Bi2MnFeO6 (R3)

This crystal was derived from Bi2RuFeO6 (R3; itself made from BiFeO3 by substitution) by replacing Ru by Mn.

Structure relaxed by PBE in the program VASP. Relaxed separately: the machine-learned potential SevenNet-l3i5.

Computing times, on virtual CPUs of a shared server
Method | k-points | One run
PBE (VASP) | 7×7×7 | 2.3 min on 6 CPUs
r2SCAN (VASP) | 7×7×7 | 2.8 min on 8 CPUs
SevenNet-l3i5 | n/a | under 1 s on 1 CPU
One run is the wall time to compute the 10-atom cell from scratch, at fixed geometry with those k-points, plus any analysis of its bands, orbitals and charges, which differs between methods.

A machine-learned potential finds that this structure, once disturbed, distorts and gains at least 11 meV per atom. The density of states is a broadened average over interpolated bands, and can be 20% or more from the value at the Fermi level itself. PBE often misses the gap of magnetic compounds like this one. The formation energy's elemental references include antiferromagnetic fcc Mn. Bulk Bi2MnFeO6 was computed with one antiparallel order, which can lower its symmetry. At its relaxed geometry under PBE, the parallel order ends about 115 meV per magnetic atom higher, and no other order was tried.

The crystal is trigonal (R3). Its primitive cell in extended XYZ format, in Å:
10
Lattice="0 -3.2337 4.631 2.8005 1.6168 4.631 -2.8005 1.6168 4.631" pbc="T T T"
O -2.396 0.12 6.299
O 1.302 2.015 6.299
O 1.094 -2.135 6.299
O -0.397 -1.581 8.565
O 1.568 0.447 8.565
O -1.171 1.134 8.565
Fe 0 0 10.071
Mn 0 0 2.989
Bi 0 0 6.92
Bi 0 0 13.814

Property | PBE | SevenNet-l3i5
Formation energy (eV/atom) | −1.331 | n/a
Spin moment per atom (μB) | 0.10 | n/a
Volume per atom (Å³) | 12.58 | 12.96
Density of states at E_F (states/eV per atom) | 0.38 | n/a

It has no band gap in PBE, and the states at the Fermi level are mainly Fe d and Mn d. PBE in the program Quantum ESPRESSO has no result, as its relaxation didn't settle in 14 steps.

At 0 K, SevenNet-l3i5 finds it unstable, with imaginary vibration at the zone centre (down to 194i cm⁻¹).